Relaxed structures: Au2Cu4Sn3Bi3

In Au2Cu4Sn3Bi3, one Au atom in 6 (next to 6 Bi and 2 Cu) was replaced by Zn, Ag or Pt. All runs used one cell of 36 atoms, in which the atoms and the lattice relaxed.

Zn substituting for Au (next to 6 Bi and 2 Cu) in Au2Cu4Sn3Bi3 (P3m1), 1 in 6, relaxed in r2SCAN:
{"group": "P31m", "cell": {"a": 7.522, "c": 15.701}, "sites": [["Au", "1a", 0, 0, 0.8307], ["Au", "2b", "1/3", "2/3", 0.3352], ["Au", "2b", "1/3", "2/3", 0.831], ["Bi", "3c", 0, 0.332, 0.0788], ["Bi", "3c", 0, 0.3321, 0.4315], ["Bi", "3c", 0, 0.6682, 0.2418], ["Cu", "1a", 0, 0, 0.164], ["Cu", "1a", 0, 0, 0.508], ["Cu", "1a", 0, 0, 0.6642], ["Cu", "1a", 0, 0, 0.9979], ["Cu", "2b", "1/3", "2/3", 0.1605], ["Cu", "2b", "1/3", "2/3", 0.5102], ["Cu", "2b", "1/3", "2/3", 0.6649], ["Cu", "2b", "1/3", "2/3", 0.9978], ["Sn", "3c", 0, 0.3331, 0.7408], ["Sn", "3c", 0, 0.667, 0.5882], ["Sn", "3c", 0, 0.667, 0.9188], ["Zn", "1a", 0, 0, 0.3363]]}

Zn substituting for Au (next to 6 Bi and 2 Cu) in Au2Cu4Sn3Bi3 (P3m1), 1 in 6, relaxed in PBEsol:
{"group": "P31m", "cell": {"a": 7.485, "c": 15.53}, "sites": [["Au", "1a", 0, 0, 0.8309], ["Au", "2b", "1/3", "2/3", 0.3351], ["Au", "2b", "1/3", "2/3", 0.8312], ["Bi", "3c", 0, 0.3319, 0.4309], ["Bi", "3c", 0, 0.3322, 0.0792], ["Bi", "3c", 0, 0.6681, 0.242], ["Cu", "1a", 0, 0, 0.1644], ["Cu", "1a", 0, 0, 0.5071], ["Cu", "1a", 0, 0, 0.6639], ["Cu", "1a", 0, 0, 0.9986], ["Cu", "2b", "1/3", "2/3", 0.1608], ["Cu", "2b", "1/3", "2/3", 0.5094], ["Cu", "2b", "1/3", "2/3", 0.6646], ["Cu", "2b", "1/3", "2/3", 0.9984], ["Sn", "3c", 0, 0.3331, 0.741], ["Sn", "3c", 0, 0.6669, 0.5877], ["Sn", "3c", 0, 0.667, 0.9191], ["Zn", "1a", 0, 0, 0.3361]]}

Ag substituting for Au (next to 6 Bi and 2 Cu) in Au2Cu4Sn3Bi3 (P3m1), 1 in 6, relaxed in r2SCAN:
{"group": "P31m", "cell": {"a": 7.512, "c": 15.794}, "sites": [["Ag", "1a", 0, 0, 0.6643], ["Au", "1a", 0, 0, 0.1693], ["Au", "2b", "1/3", "2/3", 0.1689], ["Au", "2b", "1/3", "2/3", 0.6646], ["Bi", "3c", 0, 0.333, 0.9214], ["Bi", "3c", 0, 0.3341, 0.5663], ["Bi", "3c", 0, 0.6659, 0.7605], ["Cu", "1a", 0, 0, 0.0034], ["Cu", "1a", 0, 0, 0.3343], ["Cu", "1a", 0, 0, 0.4885], ["Cu", "1a", 0, 0, 0.8403], ["Cu", "2b", "1/3", "2/3", 0.0029], ["Cu", "2b", "1/3", "2/3", 0.3344], ["Cu", "2b", "1/3", "2/3", 0.4887], ["Cu", "2b", "1/3", "2/3", 0.8403], ["Sn", "3c", 0, 0.3338, 0.2583], ["Sn", "3c", 0, 0.6665, 0.4115], ["Sn", "3c", 0, 0.6665, 0.082]]}

Ag substituting for Au (next to 6 Bi and 2 Cu) in Au2Cu4Sn3Bi3 (P3m1), 1 in 6, relaxed in PBEsol:
{"group": "P31m", "cell": {"a": 7.475, "c": 15.615}, "sites": [["Ag", "1a", 0, 0, 0.6646], ["Au", "1a", 0, 0, 0.1689], ["Au", "2b", "1/3", "2/3", 0.1688], ["Au", "2b", "1/3", "2/3", 0.6647], ["Bi", "3c", 0, 0.3333, 0.7597], ["Bi", "3c", 0, 0.6668, 0.9211], ["Bi", "3c", 0, 0.6668, 0.5677], ["Cu", "1a", 0, 0, 0.0025], ["Cu", "1a", 0, 0, 0.3346], ["Cu", "1a", 0, 0, 0.4893], ["Cu", "1a", 0, 0, 0.84], ["Cu", "2b", "1/3", "2/3", 0.0022], ["Cu", "2b", "1/3", "2/3", 0.3349], ["Cu", "2b", "1/3", "2/3", 0.4897], ["Cu", "2b", "1/3", "2/3", 0.8397], ["Sn", "3c", 0, 0.3335, 0.0812], ["Sn", "3c", 0, 0.3335, 0.412], ["Sn", "3c", 0, 0.6664, 0.2584]]}

Pt substituting for Au (next to 6 Bi and 2 Cu) in Au2Cu4Sn3Bi3 (P3m1), 1 in 6, relaxed in r2SCAN:
{"group": "P31m", "cell": {"a": 7.509, "c": 15.703}, "sites": [["Au", "1a", 0, 0, 0.1682], ["Au", "2b", "1/3", "2/3", 0.1694], ["Au", "2b", "1/3", "2/3", 0.6647], ["Bi", "3c", 0, 0.3241, 0.5718], ["Bi", "3c", 0, 0.3351, 0.9214], ["Bi", "3c", 0, 0.6765, 0.7548], ["Cu", "1a", 0, 0, 0.0014], ["Cu", "1a", 0, 0, 0.3344], ["Cu", "1a", 0, 0, 0.4879], ["Cu", "1a", 0, 0, 0.8417], ["Cu", "2b", "1/3", "2/3", 0.0018], ["Cu", "2b", "1/3", "2/3", 0.336], ["Cu", "2b", "1/3", "2/3", 0.4908], ["Cu", "2b", "1/3", "2/3", 0.8384], ["Pt", "1a", 0, 0, 0.6646], ["Sn", "3c", 0, 0.3326, 0.26], ["Sn", "3c", 0, 0.6665, 0.0806], ["Sn", "3c", 0, 0.6666, 0.4113]]}

Pt substituting for Au (next to 6 Bi and 2 Cu) in Au2Cu4Sn3Bi3 (P3m1), 1 in 6, relaxed in PBEsol:
{"group": "P31m", "cell": {"a": 7.473, "c": 15.537}, "sites": [["Au", "1a", 0, 0, 0.8318], ["Au", "2b", "1/3", "2/3", 0.3353], ["Au", "2b", "1/3", "2/3", 0.8309], ["Bi", "3c", 0, 0.325, 0.4279], ["Bi", "3c", 0, 0.3351, 0.0792], ["Bi", "3c", 0, 0.6754, 0.2448], ["Cu", "1a", 0, 0, 0.159], ["Cu", "1a", 0, 0, 0.5111], ["Cu", "1a", 0, 0, 0.6652], ["Cu", "1a", 0, 0, 0.999], ["Cu", "2b", "1/3", "2/3", 0.1618], ["Cu", "2b", "1/3", "2/3", 0.5086], ["Cu", "2b", "1/3", "2/3", 0.664], ["Cu", "2b", "1/3", "2/3", 0.9987], ["Pt", "1a", 0, 0, 0.3352], ["Sn", "3c", 0, 0.3328, 0.7404], ["Sn", "3c", 0, 0.6662, 0.5879], ["Sn", "3c", 0, 0.6665, 0.9197]]}
